Computed properties of YTlTe2 (I4/mcm)

YTlTe2 was modelled from ScTlTe2 (I4/mcm; itself made from TlInTe2 by substitution) by replacing Sc by Y.

The DFT code relaxed the cell in PBEsol, with the DFT code's soft PAW datasets, plane waves to 420 eV, Gaussian smearing of 0.02 eV. That geometry also served for the hybrid PBE0. A copy was also relaxed with the machine-learned potential PET-MAD-S 1.6.

Computing times, on virtual CPUs of a shared Intel Xeon (Granite Rapids) server
Method | k-points | One run
PBEsol | 5×5×5 | 65 s on 1 CPU
PBE0 | 3×3×3 | 4.4 min on 1 CPU
PET-MAD-S 1.6 | n/a | under 1 s on 1 CPU
One run is the wall time to compute the 8-atom cell from scratch, at fixed geometry with those k-points, plus any analysis of its bands, orbitals and charges, which differs between methods.

A machine-learned potential finds that this structure, once disturbed, distorts and gains at least 91 meV per atom. The PBE0 k-mesh misses a band edge, which was reached by a step of 0.61 eV along the PBEsol bands. Spin-orbit coupling is left out of the properties listed below, though the crystal holds Te and Tl.

The crystal is tetragonal (I4/mcm). Its primitive cell in JSON:
{"lattice_angstrom": [[-4.078, 4.078, 3.8881], [4.078, -4.078, 3.8881], [4.078, 4.078, -3.8881]], "species": ["Y", "Y", "Te", "Te", "Te", "Te", "Tl", "Tl"], "fractional": [[0.75, 0.25, 0.5], [0.25, 0.75, 0.5], [0.1954, 0.6954, 0.8909], [0.8046, 0.3046, 0.1091], [0.6954, 0.8046, 0.5], [0.3046, 0.1954, 0.5], [0.75, 0.75, 0.0], [0.25, 0.25, 0.0]]}

Property | PBEsol | PBE0 | PET-MAD-S 1.6
Band gap (eV) | 0.47 | 1.68 | n/a
Formation energy (eV/atom) | −0.822 | n/a | −1.067
Volume per atom (Å³) | 32.33 | n/a | 36.20
Highest TO phonon at Γ (cm⁻¹) | 184 | n/a | 191

In PBEsol the gap is nearly direct; the valence edge is mainly Te p; the conduction edge is mainly Y d and Tl p.

At 0 K, PBEsol finds it unstable against strain.